Crystal record: Ge2Zn2SeTe3 (P4/mmm)

Ge2Zn2SeTe3 was derived from Pb2Sn2SeTe3 (P4/mmm; itself made from PbSnTe2 by substitution) by replacing Pb by Ge, then replacing Sn by Zn.

Method
We optimised the atoms and lattice with plane-wave PBE in VASP, keeping the symmetry. For comparison we relaxed it with the machine-learned potential PET-OMat-S.

Computing times, on virtual CPUs of a shared server
Method | k-points | One run
PBE (VASP) | 8×8×3 | 4.1 min on 1 CPU
PET-OMat-S | n/a | under 1 s on 1 CPU
One run is the wall time to compute the 8-atom cell from scratch, at fixed geometry with those k-points, plus any analysis of its bands, orbitals and charges, which differs between methods.

A machine-learned potential finds that this structure, once disturbed, distorts and gains at least 62 meV per atom. The density of states is a broadened average over interpolated bands, and can be 20% or more from the value at the Fermi level itself. The orbitals' densities at the program's own Fermi level add up to more than the PBE density of states. Two such values in three are over 10% too low, and some by half.

Structure
Tetragonal, P4/mmm (No. 123), with a = 4.127 Å, c = 11.491 Å
Se 1b (0, 0, 1/2)
Zn 1c (1/2, 1/2, 0), 1d (1/2, 1/2, 1/2)
Te 1a (0, 0, 0), 2h (1/2, 1/2, 0.2591)
Ge 2g (0, 0, 0.2634)

Properties
Property | PBE | PET-OMat-S
Formation energy (eV/atom) | −0.153 | −0.159
Volume per atom (Å³) | 24.47 | 24.61
Bulk modulus (GPa) | n/a | 46
Density of states at E_F (states/eV per atom) | 0.23 | n/a

It has no band gap in PBE.

Stability
At 0 K, PET-OMat-S finds it unstable, with imaginary vibration at the zone centre (down to 101i cm⁻¹).